Relaxed structures: TaNO

Films of TaNO with (010) faces were cut to different thicknesses. Each has the bulk's composition, and bare surfaces. The in-plane lattice was held at the bulk's, and all atoms relaxed.

The (010) surface of TaNO (P21/c), 5.0 Å film, relaxed in PBEsol (GPAW):
12
Lattice="5.1782 -0.0003 0 -0.8486 4.8861 0 0 0 17.5662" pbc="T T F"
Ta 3.602 3.434 6.815
O 0.108 4.419 6.872
N 2.2 2.208 7.433
N 4.68 2.157 7.668
O 2.729 4.623 8.011
Ta 0.954 3.403 8.415
Ta 3.376 1.483 9.151
O 1.601 0.263 9.555
N -0.351 2.729 9.898
N 2.13 2.677 10.133
O 4.222 0.467 10.694
Ta 0.728 1.452 10.751

The (010) surface of TaNO (P21/c), 7.5 Å film, relaxed in PBEsol (GPAW):
18
Lattice="5.1782 -0.0003 0 -0.8486 4.8861 0 0 0 20.081" pbc="T T F"
Ta 3.564 3.402 6.797
O 0.022 4.461 6.962
N 2.159 2.228 7.451
N 4.685 2.147 7.656
O 2.64 4.628 7.92
Ta 0.884 3.435 8.478
Ta 3.379 1.458 9.072
O 1.661 0.318 9.588
N -0.424 2.763 10.002
N 2.165 2.763 10.079
O 4.25 0.318 10.493
Ta 0.789 1.458 11.009
Ta 3.473 3.434 11.603
O 0.051 4.628 12.161
N 2.096 2.147 12.425
N 4.748 2.228 12.63
O 2.611 4.461 13.119
Ta 0.975 3.402 13.284

The (010) surface of TaNO (P21/c), 10.1 Å film, relaxed in PBEsol (GPAW):
24
Lattice="5.1782 -0.0003 0 -0.8486 4.8861 0 0 0 22.5958" pbc="T T F"
Ta 3.577 3.405 6.794
O 0.028 4.473 6.979
N 2.174 2.234 7.456
N 4.704 2.149 7.644
O 2.649 4.629 7.914
Ta 0.896 3.435 8.481
Ta 3.409 1.458 9.067
O 1.703 0.316 9.605
N -0.383 2.742 10.006
N 2.186 2.758 10.085
O 4.302 0.312 10.451
Ta 0.848 1.438 11.059
Ta 3.482 3.448 11.537
O 0.028 4.574 12.145
N 2.143 2.128 12.51
N 4.712 2.143 12.589
O 2.627 4.57 12.99
Ta 0.92 3.428 13.529
Ta 3.434 1.451 14.115
O 1.68 0.256 14.682
N -0.374 2.737 14.952
N 2.155 2.652 15.14
O 4.302 0.413 15.617
Ta 0.753 1.481 15.802
